Monoclinic SrPdIn from first principles

This crystal was derived from SrAgIn (C2/m) by replacing Ag by Pd.

The geometry is from r2SCAN (500 eV cutoff) under symmetry constraints. Values from the hybrid HSE06 follow a separate relaxation.

Computing times, on virtual CPUs of a shared AMD EPYC server
Method | k-points | One run
r2SCAN | 8×8×6 | 76 s on 1 CPU
r2SCAN+SOC | 8×8×6 | 98 s on 2 CPUs
HSE06 | 7×7×5 | 40 s on 6 CPUs
HISS | 7×7×5 | 43 s on 6 CPUs
One run is the wall time to compute the 6-atom cell from scratch, at fixed geometry with those k-points, plus any analysis of its bands, orbitals and charges, which differs between methods.

The plasma energy is the unscreened one, from the bands' slopes on the Fermi surface, which was sampled on a fine grid of its own, and not on the k-mesh. It is not the plasmon's energy, which is shifted by transitions between bands. Among metals that have been measured, Drude fits to optical data mostly come within 10% of such values for simple and noble metals. They are up to about 40% lower for transition metals and their compounds, and lower still for strongly correlated ones. The mean over directions is a root mean square. The resistivity is only the part that phonons cause in a perfect, ordered crystal, by the Boltzmann equation with harmonic phonons and no thermal expansion. In tests, half of 74 compounds measured 1.1 to 2 times r2SCAN's value, or 1.2 to 2.1 times PBEsol's, in part from their defects. A quarter measured more, carbides often several times as much, and a few about a third less than was computed. The mean over directions is the inverse of the mean conductivity, and is near a polycrystal's value. HSE06 tends to make a metal's bands too wide and its moments too large, so a GGA is often nearer to measurement.

The crystal is monoclinic, C2/m (No. 12), with a = 11.072 Å, b = 4.558 Å, c = 7.640 Å, β = 126.6°. Its sites are Sr 4i (0.0683, 0, 0.319); Pd 4i (0.3538, 0, 0.304); In 4i (0.6900, 0, 0.095).

At 0 K, r2SCAN finds no imaginary vibration in a supercell of 48 atoms.

Formation energy (eV/atom): r2SCAN gives −0.677, HSE06 gives −0.705
Volume per atom (Å³): r2SCAN gives 25.79, HSE06 gives 26.05
Resistivity from phonons at 300 K (mean over directions), in μΩ cm: r2SCAN gives 29.0
Drude plasma energy (mean over directions), in eV: r2SCAN gives 4.15

It has no band gap in r2SCAN. It has none in HSE06 or HISS either.